Relaxed structures: GeBiSbTe4

Sheets with different numbers of (100) layers were taken from layered GeBiSbTe4, stacked as in the bulk. Indices refer to the conventional cell of the ordered crystal (C2/m). On the hexagonal axes of the simpler crystal in which Sb and Bi aren't told apart, (100) is of the type {0001}. Each sheet stands free in vacuum, and its atoms and in-plane lattice relaxed.

GeBiSbTe4 (C2/m), relaxed in r2SCAN+rVV10 (VASP):
{"group": "C2/m", "cell": {"a": 27.949, "b": 4.298, "c": 7.458, "beta": 95.21}, "sites": [["Bi", "4i", 0.1332, 0, 0.7111], ["Ge", "2a", 0, 0, 0], ["Ge", "2d", 0, 0.5, 0.5], ["Sb", "4i", 0.1339, 0.5, 0.2141], ["Te", "4i", 0.0594, 0.5, 0.855], ["Te", "4i", 0.0601, 0, 0.3521], ["Te", "4i", 0.1952, 0, 0.0746], ["Te", "4i", 0.1957, 0.5, 0.5577]]}

A sheet of GeBiSbTe4 (C2/m), 1 layer, relaxed in r2SCAN+rVV10 (VASP):
14
Lattice="7.4344 0 0 0 4.284 0 0 0 23.9476" pbc="T T F"
Te 7.367 0 6.534
Te 3.791 2.142 6.495
Bi 2.489 0 8.236
Sb 6.182 2.142 8.23
Te 4.965 0 10.298
Te 1.229 2.142 10.31
Ge 0 0 11.974
Ge 3.717 2.142 11.974
Te 6.206 2.142 13.638
Te 2.47 0 13.65
Bi 4.945 0 15.712
Sb 1.253 2.142 15.718
Te 0.067 0 17.414
Te 3.644 2.142 17.453

A sheet of GeBiSbTe4 (C2/m), 1 layer, relaxed in rev-vdW-DF2 (VASP):
14
Lattice="7.4596 0 0 0 4.2991 0 0 0 23.9476" pbc="T T F"
Te 7.389 0 6.503
Te 3.805 2.15 6.46
Bi 2.494 0 8.207
Sb 6.204 2.15 8.224
Te 4.981 0 10.286
Te 1.233 2.15 10.295
Ge 0 0 11.974
Ge 3.73 2.15 11.974
Te 2.479 0 13.662
Te 6.227 2.15 13.653
Bi 4.966 0 15.741
Sb 1.255 2.15 15.723
Te 0.07 0 17.444
Te 3.655 2.15 17.487

A sheet of GeBiSbTe4 (C2/m), 2 layers, relaxed in r2SCAN+rVV10 (VASP):
28
Lattice="7.4487 0 0 0 4.2915 0 0 0 37.669" pbc="T T F"
Te 7.388 0 6.447
Te 3.808 2.146 6.402
Bi 2.515 0 8.137
Sb 6.213 2.146 8.138
Te 4.979 0 10.202
Te 1.238 2.146 10.208
Ge 0.03 0 11.864
Ge 3.754 2.146 11.871
Te 2.477 0 13.547
Te 6.224 2.146 13.523
Bi 4.977 0 15.585
Sb 1.271 2.146 15.601
Te 0.07 0 17.311
Te 3.665 2.146 17.325
Te 2.522 0 20.344
Te 6.116 2.146 20.358
Sb 4.915 0 22.068
Bi 1.209 2.146 22.084
Te 7.411 0 24.146
Te 3.71 2.146 24.122
Ge 2.433 0 25.798
Ge 6.156 2.146 25.805
Te 4.949 0 27.461
Te 1.208 2.146 27.467
Sb 7.423 0 29.531
Bi 3.672 2.146 29.532
Te 6.247 2.146 31.222
Te 2.378 0 31.267

A sheet of GeBiSbTe4 (C2/m), 2 layers, relaxed in rev-vdW-DF2 (VASP):
28
Lattice="7.4802 0 0 0 4.311 0 0 0 37.669" pbc="T T F"
Te 3.822 2.155 6.442
Te 7.413 0 6.489
Bi 2.515 0 8.18
Sb 6.235 2.155 8.205
Te 4.996 0 10.261
Te 1.241 2.155 10.264
Ge 0.024 0 11.928
Ge 3.763 2.155 11.941
Te 2.481 0 13.631
Te 6.251 2.155 13.608
Bi 4.995 0 15.676
Sb 1.267 2.155 15.686
Te 0.061 0 17.425
Te 3.684 2.155 17.435
Te 2.529 0 20.235
Te 6.152 2.155 20.244
Sb 4.945 0 21.983
Bi 1.218 2.155 21.993
Te 3.731 2.155 24.038
Te 7.442 0 24.061
Ge 2.45 0 25.728
Ge 6.189 2.155 25.741
Te 4.971 0 27.405
Te 1.217 2.155 27.408
Sb 7.458 0 29.464
Bi 3.698 2.155 29.489
Te 2.39 0 31.227
Te 6.28 2.155 31.18
